Orthorhombic Zr3Pd2Si3 from first principles

Zr3Pd2Si3 was built from Zr3Co2Si3 (Cmcm) by replacing Co by Pd.

Method
Structure relaxed by r2SCAN in the program VASP. Relaxed separately: PBEsol (GPAW) and the machine-learned potential PET-OMat-S.

Computing times, on virtual CPUs of a shared Intel Xeon server
Method | k-points | One run
r2SCAN (VASP) | 9×9×3 | not given
r2SCAN (GPAW) | 9×9×3 | 26 min on 8 CPUs
PBEsol (GPAW) | 9×9×3 | 9.2 min on 8 CPUs
MS0 (VASP) | 9×9×3 | not given
PET-OMat-S | n/a | under 1 s on 1 CPU
One run is the wall time to compute the 16-atom cell from scratch, at fixed geometry with those k-points, plus any analysis of its bands, orbitals and charges, which differs between methods.

The density of states is a broadened average over interpolated bands, and can be 20% or more from the value at the Fermi level itself.

Structure
data_Zr3Pd2Si3
_symmetry_space_group_name_H-M 'Cmcm'
_symmetry_Int_Tables_number 63
_cell_length_a 3.93
_cell_length_b 10.436
_cell_length_c 13.166
_cell_angle_alpha 90
_cell_angle_beta 90
_cell_angle_gamma 90
loop_
_atom_site_label
_atom_site_fract_x
_atom_site_fract_y
_atom_site_fract_z
Si1 0 0.1566 0.25
Si2 0 0.0996 0.5417
Pd1 0 0.2777 0.0844
Zr1 0 0.1367 0.75
Zr2 0 0.5676 0.1203

Properties
Property | Method and value
Formation energy (eV/atom) | r2SCAN gives −1.004, PBEsol gives −1.037, PET-OMat-S gives −0.960
Volume per atom (Å³) | r2SCAN gives 16.88, PBEsol gives 16.54, PET-OMat-S gives 17.03
Bulk modulus (GPa) | PET-OMat-S gives 152
Density of states within 0.4 eV of E_F (states/eV per atom) | r2SCAN gives 0.40, PBEsol gives 0.45

It has no band gap in r2SCAN, and the states at the Fermi level are mainly Zr d and Pd d.

Stability
At 0 K, PET-OMat-S finds no imaginary vibration in a supercell of 64 atoms.